Crystal record: Ir4GeSi (P4/mmm)

This crystal was modelled from Pt4GeSi (P4/mmm) by replacing Pt by Ni, then replacing Ni by Ir.

Structure relaxed by r2SCAN in our DFT code. Relaxed separately: the hybrid HSE06 (our DFT code), PBEsol (our DFT code) and the machine-learned potential MACE-MPA-0.

Computing times, on virtual CPUs of a shared AMD EPYC server
Method | k-points | One run
r2SCAN (our DFT code) | 10×10×6 | 47 s on 1 CPU
r2SCAN (VASP) | 10×10×6 | not given
PBEsol (our DFT code) | 10×10×6 | 25 s on 1 CPU
r2SCAN+rVV10 (our DFT code) | 10×10×6 | 28 s on 1 CPU
MS-PBEl (VASP) | 10×10×6 | not given
HSE06 (our DFT code) | 8×8×5 | 37 s on 4 CPUs
MACE-MPA-0 | n/a | under 1 s on 1 CPU
One run is the wall time to compute the 6-atom cell from scratch, at fixed geometry with those k-points, plus any analysis of its bands, orbitals and charges, which differs between methods.

HSE06 tends to make a metal's bands too wide and its moments too large, so a GGA is often nearer to measurement. The density of states is a broadened average over interpolated bands, and can be 20% or more from the value at the Fermi level itself.

Formation energy (eV/atom): r2SCAN gives −0.282, HSE06 gives −0.354, PBEsol gives −0.221, MACE-MPA-0 gives −0.277
Volume per atom (Å³): r2SCAN gives 15.24, HSE06 gives 15.10, PBEsol gives 15.11, MACE-MPA-0 gives 15.62
Bulk modulus (GPa): HSE06 gives 267, PBEsol gives 262, MACE-MPA-0 gives 234
Density of states at E_F (states/eV per atom): r2SCAN gives 0.81, HSE06 gives 0.56, PBEsol gives 0.86
Shear modulus (GPa): PBEsol gives 59, MACE-MPA-0 gives 79
Debye temperature from elasticity (K): PBEsol gives 262, MACE-MPA-0 gives 303
Highest phonon at Γ (cm⁻¹): r2SCAN gives 377, HSE06 gives 397, PBEsol gives 380, MACE-MPA-0 gives 345

It has no band gap in r2SCAN, and the states at the Fermi level are mainly Ir d. It has none in HSE06 either.

At 0 K, r2SCAN finds no imaginary vibration at the zone centre.

data_Ir4GeSi
_symmetry_space_group_name_H-M 'P4/mmm'
_symmetry_Int_Tables_number 123
_cell_length_a 4.006
_cell_length_b 4.006
_cell_length_c 5.695
_cell_angle_alpha 90
_cell_angle_beta 90
_cell_angle_gamma 90
loop_
_atom_site_label
_atom_site_fract_x
_atom_site_fract_y
_atom_site_fract_z
Si1 0.5 0.5 0.5
Ge1 0 0 0
Ir1 0 0.5 0.2576